Relaxed structures: BaRh2In5

Films of BaRh2In5 with (010) faces were cut to different thicknesses. Each has the bulk's composition, and bare surfaces. Indices refer to the conventional cell of the ordered crystal (Immm). The in-plane lattice was held at the bulk's, and all atoms relaxed.

BaRh2In5 (Immm), relaxed in PBEsol:
{"group": "Immm", "cell": {"a": 4.344, "b": 7.781, "c": 11.084}, "sites": [["Ba", "2a", 0, 0, 0], ["In", "2d", 0, 0.5, 0], ["In", "8l", 0, 0.1972, 0.344], ["Rh", "4j", 0, 0.5, 0.2319]]}

The (010) surface of BaRh2In5 (Immm), 7.8 Å film, relaxed in r2SCAN:
16
Lattice="4.4309 0 0 0 11.225 0 0 0 19.9611" pbc="T T F"
In 2.215 2.425 6.604
In 2.215 8.8 6.604
In 0 0 7.612
Rh 0 2.533 7.998
Rh 0 8.692 7.998
Ba 2.215 5.612 8.15
In 2.215 1.738 9.619
In 2.215 9.487 9.619
In 0 3.875 10.342
In 0 7.35 10.342
Ba 0 0 11.811
Rh 2.215 3.08 11.963
Rh 2.215 8.145 11.963
In 2.215 5.612 12.349
In 0 3.188 13.357
In 0 8.037 13.357

The (010) surface of BaRh2In5 (Immm), 7.8 Å film, relaxed in PBEsol:
16
Lattice="4.3441 0 0 0 11.0838 0 0 0 19.9611" pbc="T T F"
In 2.172 2.272 6.576
In 2.172 8.812 6.576
In 0 0 7.607
Rh 0 2.558 8.024
Rh 0 8.525 8.024
Ba 2.172 5.542 8.093
In 2.172 1.681 9.601
In 2.172 9.403 9.601
In 0 3.861 10.36
In 0 7.223 10.36
Ba 0 0 11.868
Rh 2.172 2.984 11.937
Rh 2.172 8.1 11.937
In 2.172 5.542 12.354
In 0 3.27 13.385
In 0 7.814 13.385

The (010) surface of BaRh2In5 (Immm), 11.7 Å film, relaxed in r2SCAN:
24
Lattice="4.4309 0 0 0 11.225 0 0 0 23.8523" pbc="T T F"
In 2.215 2.434 6.601
In 2.215 8.791 6.601
In 0 0 7.541
Rh 0 2.524 7.998
Rh 0 8.701 7.998
Ba 2.215 5.612 8.17
In 2.215 1.628 9.605
In 2.215 9.597 9.605
In 0 3.715 10.396
In 0 7.51 10.396
Ba 0 0 11.926
Rh 2.215 3.029 11.926
In 2.215 5.612 11.926
Rh 2.215 8.196 11.926
In 0 3.715 13.457
In 0 7.51 13.457
In 2.215 1.628 14.248
In 2.215 9.597 14.248
Ba 2.215 5.612 15.683
Rh 0 2.524 15.854
Rh 0 8.701 15.854
In 0 0 16.311
In 2.215 2.434 17.251
In 2.215 8.791 17.251

The (010) surface of BaRh2In5 (Immm), 11.7 Å film, relaxed in PBEsol:
24
Lattice="4.3441 0 0 0 11.0838 0 0 0 23.8523" pbc="T T F"
In 2.172 2.359 6.566
In 2.172 8.724 6.566
In 0 0 7.553
Rh 0 2.539 8.009
Rh 0 8.545 8.009
Ba 2.172 5.542 8.163
In 2.172 1.594 9.593
In 2.172 9.49 9.593
In 0 3.719 10.392
In 0 7.364 10.392
Ba 0 0 11.926
Rh 2.172 2.955 11.926
In 2.172 5.542 11.926
Rh 2.172 8.128 11.926
In 0 3.719 13.46
In 0 7.364 13.46
In 2.172 1.594 14.26
In 2.172 9.49 14.26
Ba 2.172 5.542 15.689
Rh 0 2.539 15.843
Rh 0 8.545 15.843
In 0 0 16.299
In 2.172 2.359 17.286
In 2.172 8.724 17.286

The (010) surface of BaRh2In5 (Immm), 15.6 Å film, relaxed in r2SCAN:
32
Lattice="4.4309 0 0 0 11.225 0 0 0 27.7434" pbc="T T F"
In 2.215 2.436 6.591
In 2.215 8.789 6.591
In 0 0 7.574
Rh 0 2.526 7.984
Rh 0 8.699 7.984
Ba 2.215 5.612 8.149
In 2.215 1.62 9.61
In 2.215 9.605 9.61
In 0 3.739 10.363
In 0 7.486 10.363
Rh 2.215 3.029 11.92
In 2.215 5.612 11.876
Rh 2.215 8.196 11.92
Ba 0 0 11.985
In 0 3.811 13.431
In 0 7.414 13.431
In 2.215 1.801 14.312
In 2.215 9.424 14.312
Rh 0 2.584 15.823
Ba 2.215 5.612 15.759
Rh 0 8.641 15.823
In 0 0 15.867
In 2.215 1.874 17.381
In 2.215 9.351 17.381
In 0 3.992 18.133
In 0 7.233 18.133
Ba 0 0 19.594
Rh 2.215 3.086 19.759
Rh 2.215 8.139 19.759
In 2.215 5.612 20.17
In 0 3.176 21.152
In 0 8.049 21.152

The (010) surface of BaRh2In5 (Immm), 15.6 Å film, relaxed in PBEsol:
32
Lattice="4.3441 0 0 0 11.0838 0 0 0 27.7434" pbc="T T F"
In 2.172 2.391 6.558
In 2.172 8.692 6.558
In 0 0 7.582
Rh 0 2.534 7.992
Rh 0 8.549 7.992
Ba 2.172 5.542 8.154
In 2.172 1.592 9.593
In 2.172 9.492 9.593
In 0 3.73 10.367
In 0 7.354 10.367
Rh 2.172 2.956 11.917
In 2.172 5.542 11.875
Rh 2.172 8.127 11.917
Ba 0 0 11.986
In 0 3.792 13.436
In 0 7.292 13.436
In 2.172 1.75 14.307
In 2.172 9.334 14.307
Rh 0 2.585 15.826
Ba 2.172 5.542 15.758
Rh 0 8.498 15.826
In 0 0 15.868
In 2.172 1.812 17.377
In 2.172 9.272 17.377
In 0 3.95 18.151
In 0 7.134 18.151
Ba 0 0 19.589
Rh 2.172 3.007 19.752
Rh 2.172 8.076 19.752
In 2.172 5.542 20.162
In 0 3.151 21.186
In 0 7.933 21.186

The (010) surface of BaRh2In5 (Immm), 19.5 Å film, relaxed in r2SCAN:
40
Lattice="4.4309 0 0 0 11.225 0 0 0 31.6346" pbc="T T F"
In 2.215 2.443 6.596
In 2.215 8.782 6.596
In 0 0 7.557
Rh 0 2.521 7.993
Rh 0 8.704 7.993
Ba 2.215 5.612 8.153
In 2.215 1.627 9.601
In 2.215 9.598 9.601
In 0 3.754 10.362
In 0 7.471 10.362
Rh 2.215 3.033 11.906
In 2.215 5.612 11.898
Rh 2.215 8.192 11.906
Ba 0 0 11.964
In 0 3.798 13.427
In 0 7.427 13.427
In 2.215 1.783 14.284
In 2.215 9.442 14.284
In 0 0 15.817
Rh 0 2.58 15.817
Ba 2.215 5.612 15.817
Rh 0 8.645 15.817
In 2.215 1.783 17.35
In 2.215 9.442 17.35
In 0 3.798 18.208
In 0 7.427 18.208
Ba 0 0 19.671
Rh 2.215 3.033 19.728
In 2.215 5.612 19.737
Rh 2.215 8.192 19.728
In 0 3.754 21.272
In 0 7.471 21.272
In 2.215 1.627 22.034
In 2.215 9.598 22.034
Ba 2.215 5.612 23.481
Rh 0 2.521 23.641
Rh 0 8.704 23.641
In 0 0 24.078
In 2.215 2.443 25.039
In 2.215 8.782 25.039

The (010) surface of BaRh2In5 (Immm), 19.5 Å film, relaxed in PBEsol:
40
Lattice="4.3441 0 0 0 11.0838 0 0 0 31.6346" pbc="T T F"
In 2.172 2.402 6.564
In 2.172 8.682 6.564
In 0 0 7.573
Rh 0 2.529 8.002
Rh 0 8.554 8.002
Ba 2.172 5.542 8.164
In 2.172 1.597 9.588
In 2.172 9.487 9.588
In 0 3.746 10.367
In 0 7.338 10.367
Rh 2.172 2.962 11.908
In 2.172 5.542 11.893
Rh 2.172 8.122 11.908
Ba 0 0 11.961
In 0 3.787 13.435
In 0 7.297 13.435
In 2.172 1.733 14.282
In 2.172 9.35 14.282
In 0 0 15.817
Rh 0 2.58 15.817
Ba 2.172 5.542 15.817
Rh 0 8.504 15.817
In 2.172 1.733 17.353
In 2.172 9.35 17.353
In 0 3.787 18.199
In 0 7.297 18.199
Ba 0 0 19.673
Rh 2.172 2.962 19.727
In 2.172 5.542 19.742
Rh 2.172 8.122 19.727
In 0 3.746 21.267
In 0 7.338 21.267
In 2.172 1.597 22.047
In 2.172 9.487 22.047
Ba 2.172 5.542 23.47
Rh 0 2.529 23.632
Rh 0 8.554 23.632
In 0 0 24.062
In 2.172 2.402 25.071
In 2.172 8.682 25.071
